Relaxed structures from a DFT study of Cu on Sc's site in Sc2O3 (Ia-3)

They can include metastable forms and reference structures, such as a clean host or a free molecule. Learned potentials proposed many of the starting structures, and made any amorphous part.

A periodic cell (CuO96Sc63, charge -1, atomic moments summing to 1 μB), relaxed in r2SCAN:
160
Lattice="-9.8336 -9.8336 0 -9.8336 0 -9.8336 0 -9.8336 -9.8336" pbc="T T T"
O -11.214 -11.076 -18.742
O -13.807 -13.347 -18.385
O -16.035 -15.694 -18.275
Sc -12.638 -14.737 -17.215
Sc -11.92 -9.798 -17.23
Sc -14.738 -12.28 -16.862
Sc -9.85 -7.373 -16.85
O -16.031 -13.808 -16.152
O -13.452 -10.763 -16.145
O -8.544 -8.895 -16.14
O -15.686 -18.271 -16.042
O -13.805 -16.139 -16.042
O -10.762 -11.212 -16.048
O -18.264 -16.03 -15.68
O -13.349 -13.455 -15.692
O -11.219 -8.541 -15.636
Sc -14.745 -14.748 -14.755
Sc -17.207 -12.648 -14.76
Sc -12.281 -11.929 -14.763
Sc -7.37 -7.723 -14.754
Sc -12.287 -16.859 -14.748
Sc -9.831 -9.829 -14.749
O -13.347 -18.383 -13.808
O -16.134 -16.038 -13.812
O -11.226 -13.461 -13.814
O -8.437 -11.123 -13.803
O -13.365 -8.543 -13.807
O -10.765 -16.158 -13.457
O -15.681 -13.353 -13.466
O -13.804 -11.227 -13.464
O -8.889 -8.434 -13.458
O -10.773 -6.308 -13.453
O -13.456 -15.687 -13.359
O -18.371 -13.824 -13.372
O -8.546 -13.818 -13.354
O -11.118 -10.774 -13.352
O -6.202 -8.895 -13.356
Sc -14.74 -17.213 -12.643
Sc -9.833 -12.295 -12.644
Sc -11.927 -14.763 -12.292
Sc -16.851 -14.742 -12.294
Sc -12.642 -9.833 -12.293
Sc -7.727 -9.831 -12.291
Sc -2.789 -9.838 -12.265
Sc -11.947 -4.91 -12.289
Sc -9.843 -17.264 -11.902
Sc -14.74 -12.292 -11.94
Sc -4.92 -12.294 -11.941
Sc -9.83 -7.366 -11.938
O -11.113 -18.763 -11.165
O -8.547 -15.714 -11.224
O -13.451 -13.82 -11.228
O -18.61 -11.358 -11.219
O -16.001 -10.758 -11.233
O -6.214 -10.776 -11.229
O -11.118 -8.891 -11.229
O -8.544 -5.845 -11.226
O -10.762 -13.365 -11.123
O -8.901 -11.225 -11.121
O -13.805 -8.439 -11.118
O -3.98 -8.447 -11.126
O -5.854 -6.313 -11.123
O -10.782 -3.523 -11.128
O -11.231 -16.048 -10.772
O -16.128 -13.463 -10.777
O -6.316 -13.466 -10.77
O -13.338 -11.127 -10.773
O -3.538 -11.122 -10.771
O -8.44 -8.54 -10.769
O -11.224 -6.201 -10.767
Sc -17.221 -11.93 -9.862
Sc -7.395 -16.891 -9.833
Sc -9.832 -14.769 -9.834
Sc -12.288 -12.656 -9.835
Sc -7.38 -11.944 -9.834
Sc -14.743 -9.841 -9.831
Sc -9.834 -9.834 -9.834
Sc -4.924 -9.826 -9.836
Sc -12.287 -7.723 -9.834
Sc -2.446 -7.737 -9.805
Sc -7.38 -7.011 -9.832
Sc -9.835 -4.898 -9.833
Sc -4.917 -4.917 -9.834
Sc -12.273 -2.775 -9.834
O -8.444 -13.466 -8.9
O -11.227 -11.127 -8.899
O -16.129 -8.545 -8.896
O -6.33 -8.54 -8.895
O -13.351 -6.2 -8.897
O -3.54 -6.204 -8.89
O -8.436 -3.62 -8.896
O -8.886 -16.145 -8.539
O -13.813 -13.354 -8.544
O -15.687 -11.22 -8.541
O -5.863 -11.228 -8.549
O -10.767 -8.442 -8.547
O -8.906 -6.302 -8.545
O -8.555 -0.904 -8.501
O -11.124 -13.822 -8.441
O -8.549 -10.776 -8.438
O -13.453 -8.892 -8.438
O -3.667 -8.909 -8.434
O -1.059 -8.307 -8.447
O -6.216 -5.847 -8.439
O -11.12 -3.952 -8.443
Sc -9.824 -2.403 -7.765
Sc -9.837 -12.301 -7.729
Sc -14.747 -7.373 -7.726
Sc -4.927 -7.375 -7.727
Sc -7.721 -14.757 -7.378
Sc -16.878 -9.829 -7.402
Sc -11.941 -9.836 -7.376
Sc -7.026 -9.835 -7.374
Sc -7.74 -4.904 -7.375
Sc -2.817 -4.925 -7.373
Sc -9.835 -7.372 -7.023
Sc -4.928 -2.454 -7.024
O -13.465 -10.772 -6.311
O -8.549 -8.894 -6.315
O -11.122 -5.849 -6.314
O -1.296 -5.843 -6.295
O -6.211 -3.98 -6.308
O -8.895 -13.359 -6.214
O -10.779 -11.233 -6.21
O -5.864 -8.44 -6.203
O -3.986 -6.314 -6.201
O -8.902 -3.509 -6.21
O -6.303 -11.124 -5.861
O -11.231 -8.545 -5.864
O -8.441 -6.206 -5.853
O -3.534 -3.629 -5.856
O -6.321 -1.284 -5.859
Sc -12.298 -11.944 -4.913
Sc -9.836 -9.838 -4.918
Sc -4.917 -9.834 -4.917
Sc -7.386 -7.738 -4.904
Sc -2.46 -7.019 -4.907
Sc -9.834 -4.917 -4.917
Sc -4.922 -4.918 -4.912
Sc 0 -4.917 -4.917
Sc -7.381 -2.808 -4.92
Sc -4.917 0 -4.917
O -8.448 -11.126 -4.031
O -6.319 -6.212 -3.976
O -1.404 -3.637 -3.987
O -8.906 -8.455 -3.619
O -5.862 -3.528 -3.626
O -3.981 -1.396 -3.626
O -11.124 -10.772 -3.527
O -6.215 -8.904 -3.522
O -3.637 -5.859 -3.515
Sc -9.817 -12.294 -2.817
Sc -4.929 -7.387 -2.805
Sc -7.029 -4.93 -2.452
Sc -7.747 -9.868 -2.438
O -3.632 -3.973 -1.393
O -5.86 -6.32 -1.282
O -8.453 -8.59 -0.926
Sc -4.917 -4.917 0
Cu 0 -0.001 -0.001

A periodic cell (CuO96Sc63, charge +1, atomic moments summing to 0.9 μB), relaxed in r2SCAN:
160
Lattice="-9.8336 -9.8336 0 -9.8336 0 -9.8336 0 -9.8336 -9.8336" pbc="T T T"
O -11.109 -11.039 -18.835
O -13.8 -13.343 -18.39
O -16.045 -15.694 -18.274
Sc -12.636 -14.738 -17.214
Sc -11.914 -9.82 -17.207
Sc -14.747 -12.286 -16.861
Sc -9.815 -7.371 -16.85
O -13.451 -10.769 -16.154
O -16.037 -13.81 -16.15
O -10.771 -11.221 -16.075
O -8.541 -8.904 -16.141
O -15.689 -18.272 -16.049
O -13.808 -16.142 -16.047
O -18.267 -16.04 -15.684
O -13.355 -13.462 -15.697
O -11.226 -8.544 -15.698
Sc -12.29 -16.859 -14.756
Sc -14.746 -14.751 -14.755
Sc -17.206 -12.643 -14.753
Sc -12.29 -11.943 -14.761
Sc -9.829 -9.837 -14.745
Sc -7.37 -7.728 -14.74
O -13.34 -18.389 -13.802
O -16.134 -16.045 -13.813
O -11.229 -13.466 -13.814
O -8.443 -11.125 -13.808
O -13.357 -8.546 -13.813
O -10.769 -16.161 -13.457
O -15.688 -13.361 -13.469
O -13.807 -11.231 -13.47
O -8.895 -8.441 -13.463
O -10.77 -6.31 -13.461
O -13.46 -15.694 -13.364
O -18.379 -13.811 -13.355
O -11.12 -10.775 -13.369
O -6.197 -8.896 -13.355
O -8.548 -13.819 -13.35
Sc -14.735 -17.212 -12.639
Sc -9.835 -12.296 -12.64
Sc -16.852 -14.756 -12.299
Sc -11.941 -14.759 -12.298
Sc -2.804 -9.873 -12.285
Sc -12.639 -9.835 -12.296
Sc -7.726 -9.833 -12.288
Sc -11.938 -4.926 -12.295
Sc -14.744 -12.299 -11.952
Sc -9.853 -17.228 -11.913
Sc -4.932 -12.295 -11.935
Sc -9.829 -7.373 -11.938
O -8.548 -15.751 -11.229
O -13.46 -13.819 -11.23
O -16.043 -10.772 -11.242
O -6.204 -10.766 -11.222
O -11.12 -8.893 -11.23
O -8.539 -5.849 -11.222
O -11.064 -18.843 -11.09
O -10.768 -13.375 -11.123
O -18.754 -11.211 -11.131
O -8.896 -11.227 -11.121
O -13.811 -8.447 -11.124
O -3.922 -8.44 -11.119
O -5.847 -6.319 -11.119
O -10.769 -3.529 -11.131
O -11.234 -16.072 -10.779
O -16.146 -13.461 -10.782
O -6.314 -13.467 -10.769
O -13.361 -11.126 -10.775
O -3.531 -11.127 -10.76
O -8.438 -8.542 -10.77
O -11.219 -6.2 -10.764
Sc -17.213 -11.929 -9.876
Sc -12.286 -2.801 -9.871
Sc -7.381 -16.866 -9.797
Sc -9.839 -14.756 -9.831
Sc -12.292 -12.646 -9.837
Sc -7.379 -11.939 -9.831
Sc -14.746 -9.838 -9.841
Sc -9.833 -9.833 -9.834
Sc -4.92 -9.829 -9.826
Sc -12.287 -7.728 -9.836
Sc -2.453 -7.738 -9.791
Sc -7.374 -7.02 -9.831
Sc -9.827 -4.91 -9.836
Sc -4.916 -4.916 -9.834
O -8.447 -13.466 -8.903
O -11.229 -11.125 -8.897
O -16.135 -8.539 -8.907
O -6.305 -8.541 -8.892
O -13.353 -6.199 -8.899
O -3.521 -6.205 -8.885
O -8.432 -3.594 -8.889
O -8.602 -0.824 -8.578
O -8.897 -16.137 -8.537
O -13.819 -13.347 -8.548
O -15.744 -11.226 -8.548
O -5.855 -11.22 -8.544
O -0.911 -8.457 -8.537
O -10.77 -8.439 -8.546
O -8.898 -6.291 -8.544
O -11.127 -13.818 -8.446
O -8.546 -10.774 -8.437
O -13.462 -8.9 -8.445
O -3.623 -8.894 -8.425
O -6.206 -5.848 -8.437
O -11.118 -3.915 -8.438
Sc -9.813 -2.438 -7.754
Sc -9.837 -12.294 -7.73
Sc -14.734 -7.372 -7.732
Sc -4.922 -7.367 -7.715
Sc -7.729 -14.74 -7.373
Sc -16.862 -9.794 -7.383
Sc -11.94 -9.834 -7.379
Sc -7.027 -9.831 -7.371
Sc -7.725 -4.907 -7.369
Sc -2.814 -4.91 -7.369
Sc -9.831 -7.37 -7.027
Sc -4.931 -2.454 -7.029
O -13.469 -10.77 -6.312
O -8.546 -8.892 -6.298
O -1.287 -5.856 -6.313
O -11.118 -5.847 -6.318
O -6.206 -3.972 -6.303
O -8.896 -13.356 -6.206
O -10.771 -11.225 -6.204
O -5.859 -8.436 -6.198
O -3.978 -6.305 -6.198
O -8.897 -3.506 -6.21
O -6.309 -11.12 -5.855
O -11.223 -8.541 -5.86
O -8.438 -6.201 -5.853
O -3.532 -3.621 -5.854
O -6.326 -1.278 -5.865
Sc -12.296 -11.939 -4.927
Sc -9.838 -9.83 -4.922
Sc -4.916 -9.833 -4.917
Sc -7.376 -7.724 -4.906
Sc -2.46 -7.023 -4.915
Sc -9.833 -4.917 -4.917
Sc -4.92 -4.916 -4.912
Sc 0 -4.916 -4.917
Sc -7.376 -2.808 -4.911
Sc -4.916 0 -4.917
O -8.44 -11.122 -3.97
O -6.311 -6.204 -3.97
O -1.4 -3.627 -3.983
O -8.896 -8.445 -3.592
O -5.858 -3.524 -3.621
O -3.977 -1.395 -3.618
O -11.125 -10.762 -3.526
O -6.215 -8.897 -3.514
O -3.629 -5.856 -3.518
Sc -9.851 -12.295 -2.817
Sc -4.919 -7.38 -2.807
Sc -7.752 -9.846 -2.46
Sc -7.03 -4.928 -2.454
O -3.622 -3.973 -1.394
O -5.866 -6.324 -1.277
O -8.558 -8.627 -0.832
Sc -4.916 -4.917 0
Cu 0 0.001 0

A periodic cell (CuO48Sc31, charge -2), relaxed in r2SCAN:
80
Lattice="0 0 -9.8336 0 9.8336 0 9.8336 0 0" pbc="T T T"
Cu 0.047 0.071 -9.764
Sc 7.387 7.036 -9.822
Sc 2.423 7.745 -9.832
O 3.519 1.29 -8.893
O 6.3 3.623 -8.906
O 1.389 6.185 -8.906
O 8.337 8.485 -8.803
O 8.791 1.501 -8.48
O 0.941 3.522 -8.545
O 8.537 5.817 -8.451
O 5.846 6.298 -8.542
O 4.016 8.444 -8.543
O 6.181 0.927 -8.445
O 3.632 3.986 -8.435
O 1.342 8.806 -8.356
Sc 9.821 7.412 -7.755
Sc 4.913 2.449 -7.741
Sc 7.745 0.008 -7.413
Sc 2.094 4.917 -7.386
Sc 7.019 4.903 -7.39
Sc 2.797 9.817 -7.396
Sc 9.818 2.446 -7.033
Sc 4.929 7.387 -7.025
O 1.291 0.941 -6.316
O 8.537 3.986 -6.301
O 3.628 5.852 -6.316
O 6.21 8.902 -6.305
O 3.983 1.398 -6.204
O 5.85 3.52 -6.208
O 0.927 6.303 -6.216
O 8.902 8.44 -6.188
O 1.4 3.634 -5.85
O 6.311 6.203 -5.855
O 3.533 8.537 -5.854
O 8.445 1.295 -5.817
Sc 2.449 2.094 -4.921
Sc 7.385 2.812 -4.907
Sc 4.914 4.916 -4.919
Sc 9.832 4.916 -4.92
Sc 2.445 7.02 -4.934
Sc 7.382 7.736 -4.918
Sc 4.915 9.832 -4.919
Sc 9.832 9.832 -4.922
O 6.296 1.295 -3.988
O 3.517 3.628 -3.986
O 8.43 6.196 -3.99
O 1.385 8.539 -4.027
O 0.928 1.388 -3.651
O 8.902 3.528 -3.624
O 3.979 6.312 -3.633
O 5.847 8.431 -3.638
O 3.619 0.928 -3.535
O 6.201 3.978 -3.523
O 1.294 5.844 -3.54
O 8.541 8.889 -3.524
Sc 4.898 2.444 -2.815
Sc 0.017 7.386 -2.804
Sc 7.735 4.917 -2.454
Sc 7.035 0.016 -2.446
Sc 2.812 4.927 -2.45
Sc 2.083 9.817 -2.425
Sc 0.008 2.42 -2.086
Sc 4.918 7.382 -2.101
O 8.484 1.03 -1.49
O 1.293 4.014 -1.389
O 6.197 5.846 -1.405
O 1.046 8.324 -1.365
O 3.652 8.905 -1.394
O 5.814 1.388 -1.297
O 3.983 3.533 -1.297
O 8.887 6.311 -1.296
O 1.489 1.342 -1.031
O 8.44 3.648 -0.933
O 3.53 6.21 -0.934
O 6.312 8.542 -0.948
Sc 7.407 2.086 -0.013
Sc 2.443 2.797 -0.016
Sc 4.915 4.917 -0.004
Sc 9.832 4.916 -0.004
Sc 4.916 9.832 -0.003

A periodic cell (CuO48Sc31, charge -1, atomic moments summing to 1 μB), relaxed in r2SCAN:
80
Lattice="0 0 -9.8336 0 9.8336 0 9.8336 0 0" pbc="T T T"
Cu 0.007 0.002 -9.827
Sc 2.437 2.787 -9.83
Sc 0.003 4.919 -9.833
Sc 2.439 7.752 -9.805
O 3.529 1.288 -8.89
O 6.314 3.624 -8.903
O 1.404 6.179 -8.904
O 8.502 8.561 -8.93
O 8.916 1.379 -8.586
O 6.22 0.935 -8.451
O 0.944 3.525 -8.541
O 5.868 6.31 -8.547
O 4.028 8.445 -8.542
O 3.633 3.972 -8.438
O 8.545 5.861 -8.448
O 1.386 8.783 -8.31
Sc 4.93 2.452 -7.732
Sc 0.029 7.393 -7.736
Sc 2.111 4.913 -7.375
Sc 7.033 4.916 -7.388
Sc 2.82 9.82 -7.371
Sc 7.77 9.827 -7.425
Sc 0.005 2.438 -7.049
Sc 4.935 7.381 -7.023
O 1.295 0.941 -6.302
O 8.551 3.973 -6.319
O 3.633 5.858 -6.307
O 6.223 8.9 -6.32
O 3.991 1.404 -6.194
O 5.862 3.528 -6.208
O 0.946 6.301 -6.199
O 8.903 8.441 -6.209
O 8.446 1.288 -5.87
O 1.394 3.624 -5.856
O 6.319 6.203 -5.854
O 3.541 8.539 -5.842
Sc 0.002 0.002 -4.916
Sc 4.918 0.001 -4.916
Sc 2.456 2.101 -4.911
Sc 7.383 2.808 -4.92
Sc 0.002 4.917 -4.917
Sc 4.92 4.917 -4.917
Sc 2.456 7.03 -4.911
Sc 7.383 7.734 -4.922
O 6.296 1.297 -3.992
O 3.52 3.633 -3.978
O 8.445 6.212 -3.976
O 1.391 8.55 -3.963
O 0.936 1.395 -3.623
O 8.894 3.535 -3.632
O 3.977 6.306 -3.625
O 5.848 8.432 -3.639
O 3.616 0.936 -3.513
O 6.205 3.978 -3.525
O 1.287 5.862 -3.515
O 8.543 8.894 -3.531
Sc 4.905 2.454 -2.81
Sc 0.002 7.399 -2.783
Sc 7.02 0.018 -2.463
Sc 7.726 4.923 -2.458
Sc 2.068 0.01 -2.408
Sc 2.805 4.919 -2.444
Sc 9.81 2.442 -2.096
Sc 4.907 7.384 -2.102
O 8.451 1.055 -1.526
O 1.293 3.976 -1.384
O 6.205 5.865 -1.395
O 3.618 8.901 -1.384
O 5.81 1.39 -1.29
O 3.97 3.525 -1.286
O 8.895 6.311 -1.292
O 0.924 8.457 -1.247
O 1.336 1.274 -0.9
O 8.436 3.659 -0.927
O 3.526 6.212 -0.931
O 6.309 8.549 -0.944
Sc 4.918 0.001 0
Sc 7.401 2.084 -0.03
Sc 4.919 4.917 -0.001
Sc 7.401 7.05 -0.004

A periodic cell (CuO48Sc31, charge +2), relaxed in HSE06:
80
Lattice="0 0 -9.8336 0 9.8336 0 9.8336 0 0" pbc="T T T"
Cu 0.005 0.005 -9.829
Sc 4.922 0.006 -9.829
Sc 7.371 2.095 -9.814
Sc 2.481 2.829 -9.768
Sc 0.005 4.923 -9.827
Sc 4.923 4.923 -9.827
O 8.587 8.627 -9.016
O 3.562 1.313 -8.892
O 6.329 3.631 -8.888
O 1.395 6.253 -8.884
O 9.029 1.258 -8.616
O 5.866 6.333 -8.554
O 1.217 9.03 -8.576
O 0.941 3.562 -8.521
O 3.914 8.462 -8.534
O 6.253 0.949 -8.439
O 3.629 3.984 -8.433
O 8.545 5.934 -8.449
Sc 4.95 2.482 -7.711
Sc 0.019 7.37 -7.739
Sc 2.829 0.066 -7.352
Sc 2.122 4.95 -7.352
Sc 7.035 4.94 -7.369
Sc 7.751 9.828 -7.358
Sc 0.065 2.482 -7.005
Sc 4.904 7.38 -7.022
O 1.312 0.942 -6.272
O 8.566 3.98 -6.32
O 3.628 5.874 -6.29
O 6.215 8.9 -6.317
O 3.984 1.401 -6.205
O 5.874 3.545 -6.205
O 0.945 6.329 -6.202
O 8.896 8.451 -6.241
O 8.463 1.3 -5.92
O 6.302 6.217 -5.863
O 3.513 8.566 -5.854
O 1.401 3.629 -5.849
Sc 0.007 0.006 -4.911
Sc 4.922 0.006 -4.911
Sc 2.482 2.122 -4.884
Sc 7.38 2.81 -4.929
Sc 0.007 4.922 -4.911
Sc 4.923 4.924 -4.911
Sc 2.466 7.036 -4.894
Sc 7.364 7.723 -4.937
O 6.332 1.28 -3.967
O 3.545 3.629 -3.959
O 8.445 6.215 -3.973
O 1.384 8.545 -3.9
O 0.949 1.396 -3.581
O 8.899 3.517 -3.619
O 3.97 6.301 -3.616
O 5.861 8.445 -3.618
O 8.533 8.905 -3.55
O 3.631 0.946 -3.505
O 6.217 3.971 -3.532
O 1.279 5.867 -3.502
Sc 4.94 2.465 -2.798
Sc 9.778 7.365 -2.818
Sc 2.095 0.02 -2.464
Sc 2.809 4.905 -2.454
Sc 7.723 4.897 -2.469
Sc 7.016 9.779 -2.468
Sc 9.827 2.476 -2.083
Sc 4.897 7.365 -2.111
O 1.299 3.914 -1.371
O 6.215 5.861 -1.389
O 3.592 8.896 -1.384
O 5.933 1.384 -1.287
O 3.98 3.514 -1.267
O 8.905 6.284 -1.301
O 8.628 0.817 -1.246
O 0.817 8.588 -1.206
O 8.45 3.593 -0.938
O 3.517 6.215 -0.934
O 6.284 8.533 -0.928
O 1.258 1.218 -0.805
Sc 7.365 7.015 -0.055
Sc 2.476 7.752 -0.006

A periodic cell (CuO48Sc31, charge +1, net moment 1 μB), relaxed in HSE06:
80
Lattice="0 0 -9.8336 0 9.8336 0 9.8336 0 0" pbc="T T T"
Sc 7.38 2.088 -9.803
Sc 2.458 2.811 -9.794
O 8.567 8.632 -9.021
O 3.543 1.302 -8.908
O 6.313 3.627 -8.896
O 1.387 6.241 -8.903
O 5.861 6.327 -8.566
O 3.915 8.455 -8.551
O 1.216 9.015 -8.592
O 8.922 1.373 -8.546
O 0.938 3.555 -8.538
O 3.618 3.976 -8.451
O 8.54 5.917 -8.461
O 6.216 0.936 -8.445
Sc 0.012 7.387 -7.769
Sc 4.93 2.47 -7.729
Sc 2.809 0.044 -7.383
Sc 7.753 0.017 -7.38
Sc 2.105 4.936 -7.372
Sc 7.024 4.932 -7.382
Sc 0.022 2.468 -7.022
Sc 4.902 7.381 -7.038
O 1.296 0.936 -6.296
O 8.546 3.98 -6.322
O 3.624 5.862 -6.311
O 8.89 8.45 -6.258
O 6.21 8.895 -6.326
O 3.97 1.39 -6.22
O 5.861 3.533 -6.216
O 0.936 6.323 -6.225
O 8.451 1.292 -5.879
O 1.396 3.626 -5.859
O 6.296 6.212 -5.875
O 3.513 8.554 -5.874
Sc 2.465 2.106 -4.902
Sc 7.374 2.806 -4.929
Sc 0 4.914 -4.926
Sc 4.916 4.915 -4.925
Sc 2.459 7.022 -4.922
Sc 7.367 7.722 -4.946
Sc 0 9.831 -4.925
Sc 4.916 9.831 -4.925
O 6.319 1.276 -3.975
O 3.537 3.617 -3.976
O 8.438 6.201 -3.992
O 1.382 8.536 -3.973
O 0.941 1.379 -3.592
O 8.896 3.506 -3.625
O 3.97 6.295 -3.633
O 5.862 8.439 -3.63
O 8.536 8.894 -3.555
O 3.623 0.933 -3.524
O 6.208 3.966 -3.539
O 1.286 5.849 -3.528
Sc 4.93 2.447 -2.81
Sc 9.811 7.362 -2.828
Sc 2.808 4.895 -2.469
Sc 7.725 4.894 -2.478
Sc 2.079 9.812 -2.47
Sc 7.023 9.783 -2.466
Sc 9.821 2.442 -2.081
Sc 4.904 7.36 -2.122
O 1.292 3.913 -1.388
O 6.213 5.853 -1.398
O 3.617 8.893 -1.406
O 8.617 0.814 -1.258
O 5.918 1.374 -1.299
O 3.972 3.504 -1.283
O 8.895 6.273 -1.312
O 0.914 8.454 -1.306
O 3.52 6.201 -0.955
O 8.445 3.588 -0.948
O 6.289 8.527 -0.941
O 1.264 1.196 -0.828
Sc 7.375 7.017 -0.058
Sc 4.916 4.915 -0.008
Sc 9.832 4.914 -0.007
Sc 2.452 7.742 -0.048
Sc 4.915 9.831 -0.009
Cu 9.832 9.831 -0.008

A periodic cell (CuO48Sc31, net moment 2 μB), relaxed in HSE06:
80
Lattice="0 0 -9.8336 0 9.8336 0 9.8336 0 0" pbc="T T T"
Sc 7.394 2.073 -9.828
Sc 2.45 2.805 -9.817
O 3.539 1.295 -8.898
O 6.317 3.623 -8.894
O 1.387 6.226 -8.9
O 8.49 8.567 -8.949
O 8.944 1.344 -8.571
O 5.857 6.316 -8.552
O 0.937 3.542 -8.537
O 8.54 5.876 -8.455
O 3.959 8.448 -8.546
O 1.263 8.944 -8.494
O 6.225 0.936 -8.444
O 3.622 3.982 -8.441
Sc 0.007 7.397 -7.761
Sc 4.923 2.463 -7.739
Sc 2.805 0.014 -7.389
Sc 2.101 4.93 -7.371
Sc 7.021 4.928 -7.38
Sc 7.762 9.823 -7.398
Sc 0.018 2.447 -7.029
Sc 4.911 7.38 -7.026
O 1.298 0.935 -6.296
O 8.546 3.974 -6.321
O 3.624 5.861 -6.305
O 6.212 8.895 -6.318
O 3.978 1.392 -6.213
O 5.859 3.529 -6.215
O 0.936 6.317 -6.213
O 8.896 8.443 -6.226
O 8.446 1.294 -5.877
O 1.392 3.624 -5.857
O 6.301 6.21 -5.86
O 3.516 8.546 -5.862
Sc 9.831 0 -4.921
Sc 2.461 2.101 -4.91
Sc 7.379 2.814 -4.923
Sc 4.915 4.917 -4.918
Sc 9.832 4.916 -4.921
Sc 2.451 7.023 -4.913
Sc 7.372 7.73 -4.929
Sc 4.914 9.832 -4.919
O 6.313 1.287 -3.978
O 3.528 3.622 -3.98
O 8.44 6.208 -3.979
O 1.383 8.542 -3.96
O 0.935 1.387 -3.611
O 8.897 3.517 -3.623
O 3.972 6.304 -3.626
O 5.855 8.441 -3.627
O 3.62 0.938 -3.521
O 6.205 3.972 -3.533
O 1.285 5.857 -3.518
O 8.534 8.897 -3.543
Sc 4.918 2.455 -2.811
Sc 9.815 7.385 -2.809
Sc 2.813 4.907 -2.458
Sc 7.726 4.902 -2.468
Sc 7.027 9.818 -2.45
Sc 2.073 0.008 -2.438
Sc 9.825 2.435 -2.076
Sc 4.907 7.37 -2.105
O 1.292 3.957 -1.386
O 6.209 5.852 -1.395
O 3.61 8.897 -1.392
O 8.568 0.889 -1.345
O 5.873 1.386 -1.295
O 3.973 3.516 -1.287
O 8.893 6.289 -1.302
O 0.886 8.49 -1.267
O 1.342 1.265 -0.889
O 8.444 3.609 -0.939
O 3.516 6.212 -0.943
O 6.29 8.537 -0.94
Sc 4.916 0.002 -0.002
Cu 9.832 0.001 -0.002
Sc 0 4.916 -0.002
Sc 4.915 4.915 -0.003
Sc 7.382 7.029 -0.021
Sc 2.437 7.761 -0.012

A periodic cell (CuO48Sc31, charge -1, net moment 1 μB), relaxed in HSE06:
80
Lattice="0 0 -9.8336 0 9.8336 0 9.8336 0 0" pbc="T T T"
Sc 7.392 2.094 -9.809
O 3.525 1.295 -8.894
O 6.292 3.63 -8.892
O 1.386 6.212 -8.901
O 8.452 8.579 -8.909
O 0.942 3.536 -8.54
O 8.542 5.87 -8.451
O 5.86 6.314 -8.547
O 3.977 8.45 -8.542
O 1.279 8.92 -8.501
O 6.174 0.93 -8.442
O 8.768 1.526 -8.441
O 3.618 3.975 -8.45
Sc 0.003 7.426 -7.771
Sc 4.909 2.457 -7.73
Sc 2.787 -0.001 -7.405
Sc 7.747 0.029 -7.401
Sc 2.097 4.923 -7.383
Sc 7.021 4.921 -7.383
Sc 9.812 2.464 -7.018
Sc 4.918 7.387 -7.029
O 1.287 0.944 -6.308
O 8.532 3.993 -6.291
O 3.626 5.856 -6.313
O 6.21 8.899 -6.306
O 3.966 1.389 -6.21
O 5.855 3.529 -6.208
O 0.935 6.315 -6.225
O 8.895 8.456 -6.221
O 1.395 3.636 -5.851
O 6.303 6.212 -5.861
O 3.529 8.543 -5.869
O 8.449 1.293 -5.811
Sc 4.917 0.001 -4.919
Sc 9.833 0 -4.918
Sc 2.45 2.099 -4.91
Sc 7.38 2.811 -4.906
Sc -0.001 4.916 -4.919
Sc 4.916 4.917 -4.92
Sc 2.453 7.021 -4.934
Sc 7.381 7.736 -4.927
O 6.303 1.291 -3.97
O 3.531 3.622 -3.977
O 8.436 6.198 -3.988
O 1.384 8.539 -4.027
O 0.936 1.378 -3.618
O 8.896 3.518 -3.614
O 3.976 6.303 -3.63
O 5.864 8.444 -3.628
O 3.621 0.934 -3.533
O 6.205 3.977 -3.526
O 1.299 5.842 -3.546
O 8.544 8.889 -3.53
Sc 4.914 2.444 -2.809
Sc 0.018 7.37 -2.82
Sc 2.807 4.911 -2.457
Sc 7.736 4.91 -2.456
Sc 7.044 0 -2.434
Sc 2.084 9.806 -2.438
Sc 9.828 2.407 -2.067
Sc 4.923 7.376 -2.108
O 1.288 3.963 -1.386
O 6.213 5.857 -1.39
O 1.062 8.31 -1.395
O 3.655 8.902 -1.398
O 8.553 0.91 -1.337
O 5.854 1.382 -1.295
O 3.971 3.52 -1.291
O 8.89 6.297 -1.298
O 1.38 1.254 -0.931
O 8.444 3.62 -0.938
O 3.538 6.201 -0.948
O 6.306 8.539 -0.944
Sc 2.435 2.786 -0.003
Sc 4.916 4.917 -0.002
Sc 9.831 4.916 -0.002
Sc 7.395 7.045 -0.003
Sc 2.441 7.738 -0.028
Sc 4.915 9.832 -0.003
Cu 9.831 9.829 -0.005
